Tetragonal Ta12Os3Ru from first principles

Ta12Os3Ru was built from Ta3Ru (P4/mmm) by replacing 75% of the Ru by Os in an ordered pattern.

How was it computed?
We optimised the atoms and lattice with plane-wave r2SCAN in VASP, keeping the symmetry. For comparison we relaxed it with PBEsol (GPAW) and the machine-learned potential PET-OMat-S.

Computing times, on virtual CPUs of a shared AMD EPYC server
Method | k-points | One run
r2SCAN (VASP) | 6×6×6 | not given
PBEsol (GPAW) | 6×6×6 | 7.2 min on 8 CPUs
PET-OMat-S | n/a | under 1 s on 1 CPU
One run is the wall time to compute the 16-atom cell from scratch, at fixed geometry with those k-points, plus any analysis of its bands, orbitals and charges, which differs between methods.

Optical values are for the mean permittivity over polarisations, from direct transitions, broadened by 0.1 eV or more, and lack excitons, local fields and phonons. They have a k-mesh of their own (8×8×8), which can leave them a few per cent off. Free electrons have Gaussian fillings of 0.2 eV here, and an assumed damping of 0.1 eV. In tests on known metals, the reflectance of orange or red light was typically 5 points off, but up to 30 in coloured ones such as copper and gold. In tests on known crystals, the index and extinction at 193 nm were typically 0.1 off, and at times 0.6.

Where are the atoms?
The crystal is tetragonal (I4/mmm). Its primitive cell in extended XYZ format, in Å:
16
Lattice="0 -6.415 0 6.415 0 0 -3.2075 -3.2075 6.5811" pbc="T T T"
Os 0 -6.415 3.291
Os 3.208 -6.415 3.291
Os 0 -3.208 3.291
Ru 3.208 -3.208 3.291
Ta 0 -6.415 0.005
Ta 3.208 0 0
Ta 0 -3.208 0
Ta 0 -6.415 6.576
Ta 4.811 -1.604 1.692
Ta 1.604 -1.604 1.692
Ta 4.811 -4.811 1.692
Ta 1.604 -4.811 1.692
Ta -1.604 -8.019 4.889
Ta 1.604 -8.019 4.889
Ta -1.604 -4.811 4.889
Ta 1.604 -4.811 4.889

What is known of its stability?
At 0 K, PET-OMat-S finds no imaginary vibration in a supercell of 64 atoms.

What does the calculation predict?
Formation energy (eV/atom): r2SCAN gives −0.318, PBEsol gives −0.249, PET-OMat-S gives −0.274
Volume per atom (Å³): r2SCAN gives 16.93, PBEsol gives 16.62, PET-OMat-S gives 17.17
Reflectance at 589 nm (%): r2SCAN gives 53.1, PBEsol gives 52.7
Refractive index at 589 nm: r2SCAN gives 3.41, PBEsol gives 3.28
Extinction coefficient at 193 nm: r2SCAN gives 3.11, PBEsol gives 2.95
Bulk modulus (GPa): PET-OMat-S gives 230

It has no band gap in r2SCAN, and the states at the Fermi level are mainly Ta d.